Relaxed structures: GeSi3O8

In GeSi3O8, every Ge atom was replaced by Ti, Sn or Hf. Each began in the structure of GeSi3O8, and the atoms and the lattice relaxed within its symmetry.

TiSi3O8 (C2), relaxed in PBEsol (VASP):
{"group": "C2", "cell": {"a": 7.377, "b": 7.575, "c": 7.407, "beta": 90.0}, "sites": [["O", "4c", 0.0789, 0.1321, 0.6877], ["O", "4c", 0.1017, 0.6118, 0.1454], ["O", "4c", 0.151, 0.8598, 0.9029], ["O", "4c", 0.181, 0.3965, 0.4128], ["Si", "2a", 0, 0.7369, 0], ["Si", "4c", 0.2362, 0, 0.7613], ["Ti", "2b", 0, 0.2625, 0.5]]}
